Crystal record: BaPtGa (P213)

The starting structure is a calculated one, made by putting other elements into a structure from the Materials Project or the Crystallography Open Database and relaxing it with the learned potential PET-OMat.

Structure relaxed by r2SCAN in our DFT code. Also run on that structure: the hybrid HSE06 (our DFT code). Relaxed separately: PBEsol (our DFT code) and the machine-learned potential PET-OMat-S.

Computing times, on virtual CPUs of a shared AMD EPYC server
Method | k-points | One run
r2SCAN (our DFT code) | 5×5×5 | 1.7 min on 1 CPU
r2SCAN (VASP) | 5×5×5 | not given
PBEsol (our DFT code) | 5×5×5 | 52 s on 1 CPU
TM (VASP) | 5×5×5 | not given
r2SCAN+rVV10+SOC (our DFT code) | 5×5×5 | 83 s on 4 CPUs
HSE06 (our DFT code) | 5×5×5 | 96 s on 8 CPUs
HISS (our DFT code) | 5×5×5 | 1.8 min on 8 CPUs
PET-OMat-S | n/a | under 1 s on 1 CPU
One run is the wall time to compute the 12-atom cell from scratch, at fixed geometry with those k-points, plus any analysis of its bands, orbitals and charges, which differs between methods.

HSE06 tends to make a metal's bands too wide and its moments too large, so a GGA is often nearer to measurement. The density of states is a broadened average over interpolated bands, and can be 20% or more from the value at the Fermi level itself.

{"space_group": "P213 (No. 198)", "abc_angstrom": [6.873, 6.873, 6.873], "angles": [90, 90, 90], "sites": [["Ga", "4a", 0.4005, 0.4005, 0.4005], ["Ba", "4a", 0.0953, 0.0953, 0.0953], ["Pt", "4a", 0.1661, 0.3339, 0.6661]]}

Property | Method and value
Formation energy (eV/atom) | r2SCAN gives −0.924, PBEsol gives −0.790, PET-OMat-S gives −0.803
Volume per atom (Å³) | r2SCAN gives 27.05, PBEsol gives 26.33, PET-OMat-S gives 27.75
Bulk modulus (GPa) | PBEsol gives 58, PET-OMat-S gives 51
Density of states within 0.4 eV of E_F (states/eV per atom) | r2SCAN gives 0.58, HSE06 gives 0.52, PBEsol gives 0.62
Shear modulus (GPa) | PBEsol gives 12, PET-OMat-S gives 14
Debye temperature from elasticity (K) | PBEsol gives 133, PET-OMat-S gives 148
Highest phonon at Γ (cm⁻¹) | PBEsol gives 218, PET-OMat-S gives 201

It has no band gap in r2SCAN. It has none in HSE06 or HISS either.

At 0 K, PBEsol finds no imaginary vibration at the zone centre.